Relaxed structures: Ca8PN4

Films of Ca8PN4 with (001) faces were cut to different thicknesses. Each has the bulk's composition, and bare surfaces. Indices refer to the conventional cell of the ordered crystal (F-43m). The in-plane lattice was held at the bulk's, and all atoms relaxed.

The (001) surface of Ca8PN4 (F-43m), 5.2 Å film, relaxed in PBEsol:
13
Lattice="7.395 0 0 0 7.395 0 0 0 16.0321" pbc="T T F"
Ca 3.697 1.452 6.55
Ca 3.697 5.943 6.55
N 1.871 0 6.891
N 5.524 0 6.891
Ca 0 1.55 6.859
Ca 0 5.845 6.859
P 3.697 3.697 8.016
N 0 1.871 9.141
N 0 5.524 9.141
Ca 1.55 0 9.174
Ca 5.845 0 9.174
Ca 1.452 3.697 9.482
Ca 5.943 3.697 9.482

The (001) surface of Ca8PN4 (F-43m), 10.5 Å film, relaxed in PBEsol:
26
Lattice="7.395 0 0 0 7.395 0 0 0 21.2612" pbc="T T F"
Ca 3.697 1.412 6.506
Ca 3.697 5.983 6.506
N 1.842 0 6.905
N 5.553 0 6.905
Ca 0 1.546 6.966
Ca 0 5.849 6.966
P 3.697 3.697 7.786
Ca 1.616 0 9.222
Ca 5.779 0 9.222
N 0 1.836 9.327
N 0 5.559 9.327
Ca 1.582 3.697 9.506
Ca 5.813 3.697 9.506
Ca 0 2.116 11.755
Ca 0 5.279 11.755
N 1.861 3.697 11.934
N 5.534 3.697 11.934
Ca 3.697 2.082 12.039
Ca 3.697 5.313 12.039
P 0 0 13.475
Ca 2.151 3.697 14.295
Ca 5.244 3.697 14.295
N 3.697 1.856 14.356
N 3.697 5.539 14.356
Ca 2.286 0 14.755
Ca 5.109 0 14.755

The (001) surface of Ca8PN4 (F-43m), 15.7 Å film, relaxed in PBEsol:
39
Lattice="7.395 0 0 0 7.395 0 0 0 26.4904" pbc="T T F"
Ca 3.697 1.403 6.518
Ca 3.697 5.992 6.518
N 1.841 0 6.928
N 5.554 0 6.928
Ca 0 1.547 6.978
Ca 0 5.848 6.978
P 3.697 3.697 7.755
Ca 1.603 0 9.251
Ca 5.792 0 9.251
N 0 1.852 9.319
N 0 5.543 9.319
Ca 1.607 3.697 9.499
Ca 5.788 3.697 9.499
Ca 0 2.162 11.724
Ca 0 5.233 11.724
N 1.9 3.697 11.938
N 5.495 3.697 11.938
Ca 3.697 2.095 12.136
Ca 3.697 5.3 12.136
P 0 0 13.245
Ca 2.095 3.697 14.355
Ca 5.3 3.697 14.355
N 3.697 1.9 14.552
N 3.697 5.495 14.552
Ca 2.162 0 14.766
Ca 5.233 0 14.766
Ca 3.697 1.607 16.991
Ca 3.697 5.788 16.991
N 1.852 0 17.172
N 5.543 0 17.172
Ca 0 1.603 17.24
Ca 0 5.792 17.24
P 3.697 3.697 18.735
Ca 1.547 0 19.513
Ca 5.848 0 19.513
N 0 1.841 19.562
N 0 5.554 19.562
Ca 1.403 3.697 19.973
Ca 5.992 3.697 19.973
